Relaxed structures: BaPbTi2O6

In BaPbTi2O6, a fraction x of the Pb atoms was replaced by Sn. Every composition used one cell of 20 atoms with 2 of these sites, and the atoms and the lattice relaxed.

BaSnTi2O6 (I4mm), relaxed in PBE (VASP):
{"group": "I4mm", "cell": {"a": 5.441, "c": 9.876}, "sites": [["Ba", "2a", 0, 0, 0.5502], ["O", "4b", 0, 0.5, 0.4753], ["O", "8c", 0.2441, 0.2441, 0.2453], ["Sn", "2a", 0, 0, 0.1092], ["Ti", "4b", 0, 0.5, 0.2995]]}
